Computed properties of Ti2Fe (I4/mcm)

This crystal was modelled from Zr2Fe (I4/mcm) by replacing Zr by Ti.

PBEsol: plane-wave DFT (VASP), gave the structure
PET-OMAD-S: machine-learned potential, relaxed for itself

Computing times, on virtual CPUs of a shared Intel Xeon server
Method | k-points | One run
PBEsol (VASP) | 9×9×9 | 96 s on 1 CPU
PET-OMAD-S | n/a | under 1 s on 1 CPU
One run is the wall time to compute the 6-atom cell from scratch, at fixed geometry with those k-points, plus any analysis of its bands, orbitals and charges, which differs between methods.

The properties listed below are for a state with no moment on Fe. The thermal expansion is from quasi-harmonic theory to first order, for the perfect crystal. Against 85 measured crystals, PBEsol's mean coefficient was typically 8% off in insulators and 12% in metals, mostly too low, and one time in ten a quarter off or more. The phonons were computed in supercells, with k-meshes of their own and a smearing of 0.3 eV. The learned potential's expansion is only a rough guide: typically 10% off PBEsol's, and at times a third or more. A metal's electrons add a small part, which the learned potential leaves out. The heat capacity is that of harmonic phonons and any free electrons at the static lattice, with the work of expansion. Against 97 measured crystals, PBEsol's heat capacity was typically 1.5% off, and one time in ten 5% or more.

Property | Method and value
Formation energy (eV/atom) | PBEsol gives −0.220
Volume per atom (Å³) | PBEsol gives 14.38, PET-OMAD-S gives 14.40
Mean linear thermal expansion coefficient at 300 K (10⁻⁶/K) | PBEsol gives 7.36, PET-OMAD-S gives 9.56
Heat capacity at constant pressure at 300 K (J/(K·mol of atoms)) | PBEsol gives 24.2, PET-OMAD-S gives 23.6

It has no band gap in PBEsol, and the states at the Fermi level are mainly Ti d and Fe d. The force field EAM has no result, as it relaxes the crystal to another structure.

At 0 K, PBEsol finds no imaginary vibration at the zone centre.

data_Ti2Fe
_symmetry_space_group_name_H-M 'I4/mcm'
_symmetry_Int_Tables_number 140
_cell_length_a 5.725
_cell_length_b 5.725
_cell_length_c 5.265
_cell_angle_alpha 90
_cell_angle_beta 90
_cell_angle_gamma 90
loop_
_atom_site_label
_atom_site_fract_x
_atom_site_fract_y
_atom_site_fract_z
Fe1 0 0 0.25
Ti1 0.3224 0.1776 0